Relaxed structures from a DFT study of Co on In's site in InN (P63mc)

They can include metastable forms and reference structures, such as a clean host or a free molecule. Learned potentials proposed many of the starting structures, and made any amorphous part.

A periodic cell (CoIn35N36, atomic moments summing to 3.6 μB), relaxed in r2SCAN:
72
Lattice="10.6423 0 0 5.3212 9.2165 0 0 0 11.4437" pbc="T T T"
N 10.634 2.038 1.944
N 8.87 5.119 2.145
N 7.099 8.187 2.145
N 3.549 2.048 2.159
N 7.092 2.048 2.155
N 5.325 5.119 2.169
N 12.419 5.115 2.158
N 10.646 8.19 2.167
N 14.191 8.185 2.155
In 1.746 1.033 2.785
In 8.884 1.03 2.797
In 10.639 4.062 2.785
In 8.869 7.164 2.845
In 5.32 1.024 2.853
In 3.548 4.094 2.857
In 7.102 4.094 2.852
In 5.326 7.171 2.852
In 12.419 7.162 2.851
N 1.774 1.032 4.969
N 5.33 1.032 5.028
N 8.883 1.03 4.977
N 3.555 4.098 5.03
N 7.11 4.096 5.027
N 10.652 4.088 4.97
N 5.331 7.178 5.026
N 8.875 7.17 5.022
N 12.428 7.169 5.027
In 3.542 2.045 5.71
In 7.117 2.045 5.714
In 10.651 2.051 5.692
In 5.333 5.126 5.704
In 8.893 5.117 5.708
In 12.412 5.115 5.709
In 7.106 8.212 5.708
In 10.652 8.196 5.71
In 14.198 8.21 5.713
N 10.641 2.043 7.847
N 3.534 2.037 7.892
N 7.114 2.034 7.898
N 5.324 5.119 7.875
N 8.887 5.11 7.891
N 12.403 5.109 7.892
N 7.098 8.209 7.89
N 10.645 8.19 7.882
N 14.19 8.21 7.897
In 1.744 1.04 8.612
In 5.321 1.022 8.572
In 8.9 1.039 8.625
In 3.55 4.095 8.567
In 7.097 4.095 8.567
In 10.644 4.058 8.611
In 5.323 7.167 8.566
In 8.87 7.167 8.569
In 12.417 7.165 8.573
N 5.327 1.035 10.748
N 3.565 4.105 10.735
N 7.106 4.104 10.734
N 5.334 7.173 10.734
N 8.873 7.17 10.745
N 12.43 7.165 10.75
N 1.626 1.146 10.805
N 9.019 1.111 10.833
N 10.674 3.907 10.802
Co 10.64 2.044 11.433
In 3.523 2.063 11.434
In 7.131 2.062 11.432
In 5.336 5.129 11.44
In 8.899 5.09 11.422
In 12.416 5.089 11.433
In 7.084 8.233 11.422
In 10.652 8.197 11.441
In 14.219 8.216 11.432

A periodic cell (CoIn35N36, charge +2), relaxed in r2SCAN:
72
Lattice="10.6423 0 0 5.3212 9.2165 0 0 0 11.4437" pbc="T T T"
In 10.643 8.194 0
N 10.644 2.045 1.798
N 3.551 2.052 2.142
N 7.089 2.055 2.139
N 8.86 5.119 2.137
N 12.425 5.117 2.138
N 7.092 8.185 2.139
N 14.194 8.184 2.141
N 5.321 5.12 2.162
N 10.643 8.19 2.163
In 1.78 1.018 2.772
In 8.857 1.018 2.774
In 10.64 4.103 2.773
In 8.87 7.167 2.85
In 5.321 1.02 2.854
In 3.549 4.096 2.862
In 7.091 4.097 2.861
In 5.322 7.166 2.86
In 12.412 7.166 2.853
N 1.764 1.033 4.94
N 8.884 1.034 4.942
N 10.646 4.084 4.943
N 5.324 1.034 5.024
N 3.545 4.095 5.029
N 7.108 4.096 5.03
N 5.327 7.18 5.028
N 8.867 7.169 5.022
N 12.427 7.168 5.024
In 3.536 2.043 5.701
In 7.114 2.043 5.703
In 10.647 2.05 5.663
In 5.326 5.124 5.692
In 8.888 5.117 5.704
In 12.406 5.114 5.702
In 7.099 8.212 5.703
In 10.646 8.196 5.701
In 14.194 8.212 5.701
N 10.637 2.043 7.818
N 3.521 2.029 7.896
N 7.113 2.028 7.9
N 5.318 5.115 7.861
N 8.888 5.104 7.901
N 12.388 5.104 7.898
N 7.091 8.215 7.899
N 10.638 8.187 7.871
N 14.185 8.214 7.896
In 3.548 4.095 8.542
In 7.085 4.094 8.544
In 5.316 7.158 8.544
In 1.726 1.048 8.578
In 5.316 1.014 8.551
In 8.908 1.044 8.578
In 10.639 4.041 8.576
In 8.869 7.168 8.556
In 12.406 7.169 8.552
N 5.322 1.029 10.737
N 3.558 4.101 10.712
N 7.093 4.1 10.712
N 5.323 7.165 10.714
N 8.867 7.169 10.736
N 12.422 7.165 10.737
N 1.506 1.194 10.849
N 9.133 1.178 10.847
N 10.651 3.784 10.84
Co 10.638 2.049 11.428
In 3.536 2.088 11.437
In 7.111 2.087 11.434
In 5.327 5.123 11.439
In 8.849 5.094 11.431
In 12.443 5.089 11.433
In 7.059 8.19 11.433
In 14.228 8.188 11.435

A periodic cell (CoIn35N36, charge +2, atomic moments summing to 1.9 μB), relaxed in r2SCAN:
72
Lattice="10.6423 0 0 5.3212 9.2165 0 0 0 11.4437" pbc="T T T"
In 5.328 5.112 0.001
In 8.865 5.114 0.002
In 12.437 5.104 0.01
In 10.656 8.2 0.004
N 10.639 2.093 1.843
N 3.546 2.054 2.149
N 7.098 2.061 2.148
N 7.093 8.193 2.134
N 14.203 8.198 2.142
N 5.317 5.117 2.167
N 8.855 5.138 2.153
N 12.424 5.129 2.16
N 10.649 8.2 2.168
In 1.774 1.018 2.779
In 8.857 1.022 2.8
In 10.631 4.119 2.793
In 5.322 1.026 2.858
In 3.545 4.098 2.875
In 7.094 4.106 2.873
In 5.327 7.166 2.86
In 8.873 7.182 2.858
In 12.418 7.178 2.862
N 1.766 1.033 4.948
N 5.33 1.037 5.029
N 8.889 1.035 4.963
N 3.545 4.096 5.041
N 7.108 4.099 5.04
N 10.647 4.094 4.963
N 5.33 7.173 5.025
N 8.875 7.174 5.028
N 12.431 7.173 5.032
In 3.54 2.044 5.71
In 7.115 2.049 5.715
In 10.653 2.059 5.673
In 5.325 5.122 5.711
In 8.887 5.122 5.714
In 12.409 5.119 5.715
In 7.1 8.206 5.703
In 10.652 8.201 5.714
In 14.203 8.205 5.709
N 10.649 2.039 7.834
N 3.527 2.021 7.903
N 7.124 2.026 7.912
N 5.318 5.103 7.88
N 8.893 5.101 7.908
N 12.389 5.1 7.911
N 7.098 8.195 7.888
N 10.648 8.188 7.884
N 14.195 8.202 7.9
In 1.74 1.018 8.582
In 5.325 1.014 8.568
In 8.916 1.029 8.576
In 10.639 4.04 8.598
In 3.543 4.084 8.559
In 7.096 4.092 8.561
In 5.326 7.15 8.556
In 8.879 7.165 8.562
In 12.414 7.164 8.567
N 3.545 4.091 10.732
N 7.108 4.103 10.731
N 5.336 7.151 10.727
N 8.884 7.173 10.741
N 12.435 7.172 10.749
N 5.339 1.039 10.751
N 1.542 1.143 10.82
N 9.124 1.151 10.845
N 10.648 3.834 10.862
In 3.53 2.067 11.439
In 7.137 2.083 11.439
Co 10.652 2.053 11.439
In 7.081 8.189 11.422
In 14.243 8.191 11.431

A periodic cell (CoIn35N36, charge +2, atomic moments summing to 3.7 μB), relaxed in r2SCAN:
72
Lattice="10.6423 0 0 5.3212 9.2165 0 0 0 11.4437" pbc="T T T"
In 10.652 8.198 -0.001
N 10.642 2.046 1.91
N 3.549 2.048 2.148
N 7.099 2.05 2.148
N 8.869 5.118 2.146
N 12.421 5.116 2.148
N 7.096 8.189 2.148
N 14.196 8.19 2.149
N 5.323 5.118 2.16
N 10.648 8.192 2.163
In 1.769 1.021 2.8
In 8.868 1.02 2.809
In 10.64 4.088 2.799
In 5.323 1.018 2.856
In 3.549 4.094 2.863
In 7.097 4.097 2.86
In 5.324 7.165 2.861
In 8.873 7.167 2.853
In 12.415 7.166 2.857
N 1.772 1.032 4.969
N 5.329 1.032 5.027
N 8.883 1.031 4.974
N 3.55 4.096 5.03
N 7.106 4.098 5.028
N 10.649 4.09 4.969
N 5.329 7.176 5.028
N 8.873 7.17 5.024
N 12.428 7.17 5.027
In 3.545 2.046 5.712
In 7.114 2.05 5.714
In 10.651 2.053 5.683
In 5.329 5.124 5.709
In 8.887 5.119 5.71
In 12.413 5.118 5.711
In 7.103 8.207 5.71
In 10.651 8.197 5.714
In 14.2 8.207 5.714
N 10.645 2.044 7.843
N 3.533 2.033 7.9
N 7.114 2.034 7.902
N 5.322 5.116 7.879
N 8.889 5.107 7.897
N 12.4 5.109 7.899
N 7.097 8.209 7.896
N 10.645 8.189 7.884
N 14.191 8.209 7.901
In 1.745 1.036 8.591
In 5.323 1.016 8.569
In 8.902 1.038 8.591
In 3.547 4.092 8.559
In 7.096 4.094 8.561
In 10.644 4.057 8.591
In 5.323 7.164 8.561
In 8.872 7.166 8.568
In 12.414 7.167 8.57
N 5.332 1.035 10.749
N 3.555 4.099 10.73
N 7.105 4.101 10.73
N 5.331 7.171 10.732
N 8.874 7.172 10.744
N 12.432 7.171 10.749
N 1.587 1.145 10.821
N 9.066 1.138 10.822
N 10.655 3.871 10.818
Co 10.647 2.049 11.441
In 3.538 2.072 11.437
In 7.128 2.074 11.436
In 5.334 5.126 11.437
In 8.879 5.103 11.433
In 12.431 5.101 11.436
In 7.083 8.207 11.434
In 14.227 8.207 11.437

A periodic cell (CoIn35N36, charge -2), relaxed in r2SCAN:
72
Lattice="10.6423 0 0 5.3212 9.2165 0 0 0 11.4437" pbc="T T T"
In 3.489 2.042 0.004
In 7.167 2.056 0
Co 10.662 2.103 0.016
In 5.316 5.109 0.002
In 7.069 8.234 0.001
In 14.242 8.243 0.003
N 10.65 1.953 1.932
N 8.87 5.085 2.133
N 12.405 5.087 2.138
N 3.544 2.018 2.168
N 7.105 2.02 2.163
N 5.315 5.09 2.173
N 7.095 8.145 2.168
N 10.642 8.172 2.168
N 14.186 8.154 2.167
In 1.746 0.988 2.822
In 8.902 0.997 2.821
In 10.636 4.009 2.763
In 8.872 7.131 2.845
In 12.411 7.134 2.846
In 5.324 1.005 2.856
In 3.534 4.066 2.854
In 7.098 4.068 2.852
In 5.318 7.14 2.871
N 10.643 4.068 4.95
N 1.779 1.007 5.003
N 5.324 1.017 5.033
N 8.87 1.01 5.003
N 3.544 4.078 5.028
N 7.091 4.077 5.024
N 5.319 7.155 5.045
N 8.869 7.156 5.019
N 12.419 7.155 5.022
In 3.54 2.029 5.729
In 7.11 2.03 5.726
In 10.648 2.034 5.686
In 5.32 5.106 5.721
In 8.879 5.101 5.689
In 12.403 5.102 5.699
In 7.099 8.188 5.728
In 10.644 8.181 5.715
In 14.19 8.193 5.73
N 10.648 2.073 7.835
N 3.531 2.026 7.915
N 7.116 2.029 7.912
N 5.315 5.113 7.893
N 8.857 5.124 7.86
N 12.414 5.124 7.876
N 7.087 8.217 7.909
N 10.643 8.19 7.886
N 14.196 8.225 7.916
In 1.719 1.05 8.641
In 5.323 1.018 8.589
In 8.927 1.061 8.636
In 3.537 4.085 8.577
In 7.094 4.089 8.573
In 10.629 4.099 8.585
In 5.319 7.164 8.585
In 8.861 7.169 8.579
In 12.421 7.173 8.582
N 10.621 3.904 10.749
N 3.537 4.087 10.747
N 7.092 4.096 10.743
N 5.331 1.041 10.769
N 1.536 1.129 10.848
N 9.123 1.153 10.849
N 5.326 7.152 10.753
N 8.861 7.187 10.75
N 12.442 7.188 10.759
In 8.891 5.102 11.401
In 12.383 5.092 11.407
In 10.647 8.191 11.442

A periodic cell (CoIn35N36, charge -2, atomic moments summing to 2.1 μB), relaxed in r2SCAN:
72
Lattice="10.6423 0 0 5.3212 9.2165 0 0 0 11.4437" pbc="T T T"
N 10.645 2.041 2.035
N 8.87 5.119 2.15
N 3.554 2.047 2.158
N 7.096 2.047 2.155
N 5.325 5.119 2.164
N 12.423 5.121 2.154
N 7.098 8.188 2.154
N 10.645 8.191 2.157
N 14.192 8.187 2.156
In 1.744 1.04 2.8
In 5.325 1.024 2.845
In 8.903 1.039 2.799
In 3.546 4.093 2.848
In 7.103 4.092 2.845
In 10.646 4.054 2.791
In 5.324 7.17 2.848
In 8.869 7.162 2.84
In 12.419 7.163 2.844
N 1.78 1.028 4.989
N 5.327 1.028 5.022
N 8.877 1.027 4.989
N 3.552 4.097 5.023
N 7.104 4.098 5.021
N 10.649 4.094 4.981
N 5.327 7.173 5.023
N 8.872 7.17 5.016
N 12.424 7.169 5.021
In 3.545 2.046 5.714
In 7.113 2.046 5.711
In 10.65 2.052 5.693
In 5.329 5.123 5.712
In 8.889 5.117 5.708
In 12.411 5.116 5.71
In 7.103 8.208 5.711
In 10.648 8.194 5.71
In 14.196 8.208 5.713
N 10.647 2.048 7.848
N 3.542 2.041 7.887
N 7.109 2.042 7.885
N 5.325 5.12 7.882
N 8.884 5.114 7.881
N 12.409 5.115 7.884
N 7.098 8.205 7.885
N 10.646 8.194 7.88
N 14.192 8.205 7.887
In 1.751 1.038 8.627
In 5.325 1.026 8.581
In 8.897 1.039 8.625
In 3.546 4.094 8.573
In 7.104 4.095 8.572
In 10.645 4.067 8.626
In 5.324 7.172 8.575
In 8.869 7.165 8.575
In 12.42 7.165 8.579
N 3.557 4.101 10.741
N 7.102 4.102 10.74
N 5.329 7.169 10.744
N 8.869 7.168 10.744
N 12.431 7.167 10.749
N 5.328 1.036 10.752
N 1.683 1.087 10.789
N 8.969 1.081 10.787
N 10.653 3.982 10.785
In 3.513 2.044 11.424
In 7.146 2.045 11.422
Co 10.654 2.047 11.441
In 5.33 5.122 11.435
In 8.91 5.092 11.416
In 12.393 5.09 11.42
In 7.092 8.238 11.421
In 10.649 8.194 11.426
In 14.211 8.237 11.423

A periodic cell (CoIn35N36, charge -1, atomic moments summing to 2.8 μB), relaxed in r2SCAN:
72
Lattice="10.6423 0 0 5.3212 9.2165 0 0 0 11.4437" pbc="T T T"
N 10.643 2.041 2.037
N 3.552 2.047 2.155
N 7.094 2.046 2.157
N 5.325 5.118 2.163
N 8.87 5.119 2.154
N 12.42 5.117 2.154
N 7.098 8.187 2.155
N 10.645 8.189 2.158
N 14.191 8.188 2.158
In 1.743 1.041 2.797
In 5.322 1.025 2.843
In 8.903 1.041 2.8
In 3.547 4.092 2.846
In 7.101 4.092 2.846
In 10.644 4.052 2.792
In 5.323 7.17 2.847
In 8.868 7.163 2.843
In 12.419 7.162 2.842
N 1.781 1.029 4.988
N 5.329 1.029 5.021
N 8.879 1.027 4.991
N 3.554 4.099 5.021
N 7.106 4.099 5.021
N 10.652 4.095 4.984
N 5.329 7.174 5.022
N 8.874 7.17 5.021
N 12.427 7.17 5.02
In 3.546 2.047 5.71
In 7.114 2.047 5.71
In 10.651 2.052 5.694
In 5.329 5.125 5.71
In 8.89 5.117 5.709
In 12.413 5.117 5.71
In 7.103 8.21 5.711
In 10.651 8.196 5.71
In 14.198 8.209 5.713
N 10.644 2.045 7.85
N 3.541 2.039 7.885
N 7.106 2.04 7.885
N 5.325 5.119 7.88
N 8.883 5.113 7.883
N 12.409 5.113 7.884
N 7.099 8.204 7.886
N 10.644 8.19 7.88
N 14.191 8.202 7.888
In 1.751 1.038 8.628
In 5.323 1.023 8.579
In 8.894 1.036 8.627
In 3.546 4.092 8.571
In 7.102 4.093 8.572
In 10.645 4.065 8.626
In 5.325 7.171 8.574
In 8.868 7.164 8.579
In 12.419 7.164 8.579
N 5.33 1.037 10.75
N 3.56 4.102 10.739
N 7.102 4.103 10.74
N 5.331 7.172 10.742
N 8.871 7.167 10.749
N 12.432 7.167 10.75
N 1.687 1.088 10.789
N 8.966 1.081 10.786
N 10.654 3.986 10.784
In 3.513 2.045 11.421
In 7.145 2.046 11.422
Co 10.648 2.047 11.44
In 5.33 5.126 11.433
In 8.909 5.09 11.419
In 12.395 5.089 11.419
In 7.092 8.241 11.421
In 10.65 8.197 11.427
In 14.211 8.238 11.423

A periodic cell (CoIn35N36, charge +1, atomic moments summing to 0.9 μB), relaxed in r2SCAN:
72
Lattice="10.6423 0 0 5.3212 9.2165 0 0 0 11.4437" pbc="T T T"
In 7.15 2.083 0
In 5.322 5.115 0
In 8.874 5.11 0.001
In 12.426 5.099 0.006
In 10.661 8.2 0.003
N 10.641 2.075 1.863
N 7.096 8.183 2.148
N 3.552 2.05 2.15
N 7.096 2.058 2.156
N 5.317 5.115 2.169
N 8.855 5.132 2.161
N 12.424 5.127 2.161
N 10.65 8.195 2.17
N 14.202 8.193 2.155
In 1.766 1.024 2.77
In 8.88 1.035 2.785
In 10.635 4.099 2.784
In 5.326 1.026 2.857
In 3.546 4.093 2.868
In 7.093 4.101 2.872
In 5.327 7.163 2.862
In 8.874 7.175 2.86
In 12.423 7.174 2.861
N 1.77 1.032 4.948
N 5.332 1.033 5.031
N 8.892 1.036 4.962
N 3.548 4.096 5.038
N 7.106 4.098 5.042
N 10.649 4.092 4.962
N 5.33 7.173 5.031
N 8.877 7.171 5.032
N 12.432 7.171 5.036
In 3.542 2.042 5.71
In 7.12 2.046 5.715
In 10.656 2.057 5.68
In 5.326 5.123 5.717
In 8.889 5.118 5.715
In 12.409 5.117 5.718
In 7.102 8.209 5.704
In 10.653 8.198 5.718
In 14.204 8.213 5.711
N 10.662 2.045 7.838
N 3.537 2.025 7.9
N 7.131 2.03 7.909
N 5.322 5.109 7.886
N 8.896 5.104 7.905
N 12.395 5.106 7.911
N 7.104 8.199 7.888
N 10.653 8.19 7.888
N 14.201 8.213 7.902
In 1.751 1.023 8.604
In 5.334 1.018 8.573
In 8.928 1.042 8.601
In 10.644 4.047 8.62
In 3.547 4.086 8.566
In 7.1 4.094 8.568
In 5.331 7.159 8.565
In 8.881 7.165 8.57
In 12.425 7.169 8.574
N 3.545 4.089 10.738
N 7.102 4.109 10.737
N 5.338 7.156 10.735
N 8.89 7.171 10.746
N 5.35 1.041 10.755
N 1.574 1.104 10.827
N 9.12 1.161 10.846
N 12.446 7.176 10.755
N 10.625 3.869 10.868
In 3.525 2.055 11.434
Co 10.673 2.061 11.432
In 7.091 8.197 11.428
In 14.25 8.213 11.441

A periodic cell (CoIn35N36, charge +1, atomic moments summing to 2.8 μB), relaxed in r2SCAN:
72
Lattice="10.6423 0 0 5.3212 9.2165 0 0 0 11.4437" pbc="T T T"
In 3.526 2.06 0.001
In 12.417 5.091 0.002
N 10.664 2.058 1.927
N 7.106 2.053 2.144
N 8.869 5.125 2.147
N 7.102 8.186 2.148
N 14.202 8.196 2.144
N 3.557 2.049 2.159
N 5.323 5.118 2.163
N 12.424 5.121 2.159
N 10.652 8.194 2.163
In 1.762 1.026 2.795
In 8.883 1.03 2.803
In 10.639 4.082 2.798
In 5.33 1.023 2.855
In 3.55 4.094 2.868
In 7.101 4.099 2.858
In 5.329 7.168 2.857
In 8.877 7.17 2.853
In 12.421 7.171 2.854
N 1.776 1.029 4.972
N 5.332 1.033 5.027
N 8.887 1.032 4.973
N 3.549 4.096 5.037
N 7.106 4.099 5.027
N 10.65 4.093 4.974
N 5.33 7.174 5.025
N 8.877 7.172 5.024
N 12.431 7.17 5.027
In 3.543 2.042 5.714
In 7.115 2.05 5.71
In 10.656 2.054 5.682
In 5.328 5.123 5.71
In 8.887 5.12 5.707
In 12.41 5.117 5.715
In 7.104 8.206 5.707
In 10.652 8.198 5.711
In 14.201 8.207 5.709
N 10.641 2.042 7.841
N 3.525 2.028 7.903
N 7.108 2.035 7.897
N 5.314 5.112 7.881
N 8.88 5.11 7.891
N 12.39 5.104 7.905
N 7.093 8.202 7.889
N 10.644 8.189 7.882
N 14.188 8.204 7.896
In 1.735 1.028 8.603
In 5.319 1.018 8.569
In 8.896 1.036 8.588
In 3.54 4.088 8.564
In 7.093 4.096 8.56
In 10.628 4.053 8.602
In 5.322 7.161 8.56
In 8.87 7.167 8.564
In 12.412 7.164 8.569
N 3.547 4.094 10.737
N 7.101 4.109 10.732
N 5.336 7.166 10.732
N 8.88 7.173 10.742
N 5.335 1.038 10.751
N 1.597 1.126 10.818
N 9.062 1.136 10.807
N 10.642 3.886 10.816
N 12.435 7.168 10.75
In 7.139 2.076 11.427
Co 10.649 2.051 11.439
In 5.327 5.122 11.439
In 8.881 5.106 11.432
In 7.09 8.208 11.432
In 10.655 8.199 11.442
In 14.235 8.213 11.426

A periodic cell (CoIn35N36, charge +1, atomic moments summing to 4.5 μB), relaxed in r2SCAN:
72
Lattice="10.6423 0 0 5.3212 9.2165 0 0 0 11.4437" pbc="T T T"
Co 10.651 2.052 0.007
In 10.65 8.196 0
N 10.645 2.044 1.912
N 8.871 5.117 2.147
N 12.419 5.116 2.149
N 7.096 8.191 2.146
N 14.195 8.19 2.148
N 3.55 2.048 2.15
N 7.097 2.049 2.15
N 5.323 5.118 2.165
N 10.646 8.191 2.167
In 1.772 1.024 2.802
In 8.873 1.024 2.802
In 10.643 4.088 2.804
In 5.323 1.022 2.855
In 3.549 4.095 2.858
In 7.099 4.096 2.858
In 5.325 7.168 2.856
In 8.871 7.166 2.851
In 12.418 7.166 2.853
N 1.772 1.033 4.973
N 5.33 1.034 5.027
N 8.888 1.033 4.973
N 3.552 4.097 5.028
N 7.11 4.097 5.029
N 10.651 4.087 4.975
N 5.331 7.18 5.026
N 8.874 7.169 5.024
N 12.431 7.168 5.026
In 3.544 2.046 5.712
In 7.116 2.046 5.712
In 10.652 2.051 5.697
In 5.331 5.126 5.699
In 8.89 5.118 5.712
In 12.414 5.117 5.712
In 7.105 8.209 5.711
In 10.652 8.197 5.706
In 14.2 8.209 5.711
N 3.531 2.034 7.899
N 7.114 2.033 7.899
N 10.643 2.043 7.854
N 5.323 5.117 7.869
N 8.889 5.107 7.9
N 12.4 5.107 7.899
N 7.097 8.211 7.898
N 10.644 8.189 7.878
N 14.19 8.21 7.897
In 1.744 1.039 8.601
In 5.322 1.017 8.565
In 8.9 1.038 8.604
In 3.553 4.096 8.558
In 7.093 4.095 8.558
In 10.644 4.057 8.599
In 5.322 7.162 8.558
In 8.873 7.168 8.566
In 12.414 7.168 8.566
N 5.327 1.032 10.746
N 3.558 4.101 10.728
N 7.102 4.1 10.727
N 5.329 7.171 10.728
N 8.874 7.17 10.744
N 12.428 7.168 10.745
N 1.593 1.147 10.828
N 9.051 1.132 10.828
N 10.659 3.874 10.824
In 3.535 2.07 11.435
In 7.125 2.068 11.433
In 5.332 5.126 11.438
In 8.876 5.098 11.431
In 12.428 5.098 11.433
In 7.08 8.207 11.43
In 14.222 8.208 11.432

A periodic cell (CoIn69N70, atomic moments summing to 3.6 μB), relaxed in r2SCAN:
140
Lattice="10.6423 6.1444 -5.7219 3.5474 12.2887 5.7219 12.4161 -3.0722 5.7219" pbc="T T T"
N 10.643 8.207 -3.755
N 8.875 5.125 -3.566
N 12.414 5.123 -3.567
In 7.099 4.101 -2.883
In 10.643 4.092 -2.875
In 8.896 7.19 -2.929
In 12.389 7.189 -2.929
N 1.607 1.095 -0.655
N 7.095 4.096 -0.711
N 10.647 4.09 -0.703
N 14.202 4.095 -0.703
N 17.778 4.103 -0.703
N 8.878 7.173 -0.745
N 12.405 7.172 -0.746
N 15.964 7.165 -0.714
N 10.641 10.23 -0.739
N 14.191 10.24 -0.713
N 12.415 13.313 -0.712
In 3.484 2.046 -0.027
In 7.075 2.047 -0.024
In 10.642 2.042 -0.006
In 14.185 2.045 -0.005
In 5.318 5.117 -0.022
In 8.871 5.126 -0.031
In 12.421 5.127 -0.029
In 15.984 5.118 -0.018
In 19.575 5.12 -0.024
In 7.102 8.191 -0.032
In 10.643 8.191 -0.02
In 14.183 8.187 -0.035
In 17.738 8.188 -0.021
In 8.875 11.265 -0.029
In 12.41 11.261 -0.033
In 15.966 11.265 -0.023
In 14.189 14.337 -0.018
N 3.544 2.049 2.142
N 7.092 2.047 2.147
N 1.773 5.119 2.15
N 5.323 5.121 2.15
N 8.874 5.121 2.145
N 12.417 5.123 2.145
N 19.514 5.123 2.145
N 7.098 8.197 2.144
N 14.185 8.189 2.139
N 8.87 11.264 2.145
N 12.41 11.263 2.141
N 15.962 11.265 2.148
N 19.512 11.264 2.15
N 5.327 -1.028 2.155
N 10.657 2.035 2.172
N 14.17 2.034 2.172
N 17.735 2.047 2.152
N 15.961 5.116 2.155
N 10.643 8.193 2.15
N 17.732 8.19 2.15
N 21.283 8.194 2.152
N 10.637 14.337 2.156
N 14.185 14.334 2.153
N 17.737 14.34 2.151
In 5.315 1.024 2.836
In 8.865 1.024 2.841
In 15.962 1.022 2.842
In 3.548 4.096 2.838
In 7.098 4.097 2.836
In 10.648 4.092 2.84
In 14.185 4.089 2.843
In 17.742 4.097 2.837
In 23.057 7.148 2.804
In 5.324 7.171 2.836
In 8.868 7.169 2.841
In 12.416 7.168 2.845
In 15.957 7.167 2.843
In 19.506 7.17 2.842
In 7.092 10.247 2.839
In 10.641 10.241 2.846
In 14.185 10.238 2.829
In 17.737 10.239 2.837
In 21.287 10.243 2.843
In 8.859 13.312 2.841
In 12.412 13.309 2.844
In 15.962 13.313 2.839
In 19.508 13.312 2.846
In 17.737 16.388 2.844
In 12.413 0.987 2.895
N 8.869 1.019 5.01
N 15.963 1.019 5.01
N 7.098 4.093 5.008
N 10.652 4.07 5.014
N 14.179 4.065 5.016
N 17.739 4.095 5.009
N 5.321 7.17 5.009
N 8.865 7.166 5.013
N 12.416 7.165 5.018
N 15.958 7.163 5.018
N 19.508 7.173 5.014
N 3.548 10.239 5.011
N 10.638 10.242 5.018
N 14.185 10.237 5
N 17.738 10.238 5.006
N 21.289 10.249 5.016
N 7.076 10.261 5.013
N 8.828 13.318 5.014
N 12.407 13.311 5.02
N 15.962 13.315 5.009
N 19.512 13.315 5.021
N 23.083 13.337 5.02
N 10.81 -1.974 5.068
N 12.413 0.859 5.094
Co 12.416 -1.019 5.712
In 10.656 2.01 5.703
In 14.171 2.004 5.702
In 8.875 5.11 5.701
In 12.417 5.113 5.706
In 15.956 5.107 5.698
In 7.09 8.203 5.701
In 10.639 8.191 5.707
In 14.188 8.198 5.715
In 17.732 8.195 5.712
In 5.295 11.297 5.705
In 8.861 11.268 5.706
In 12.419 11.26 5.713
In 15.961 11.263 5.687
In 19.506 11.262 5.711
In 23.065 11.279 5.705
In 21.293 14.34 5.704
In 24.863 14.375 5.707
N 15.961 11.267 7.844
N 12.416 5.128 7.877
N 15.962 5.119 7.87
N 10.642 8.192 7.879
N 14.193 8.212 7.89
N 17.733 8.21 7.889
N 12.432 11.259 7.887
N 19.492 11.258 7.886
In 14.187 4.095 8.561
In 12.421 7.177 8.57
In 15.962 7.166 8.564
In 10.651 10.241 8.568
In 14.218 10.26 8.602
In 17.706 10.259 8.602
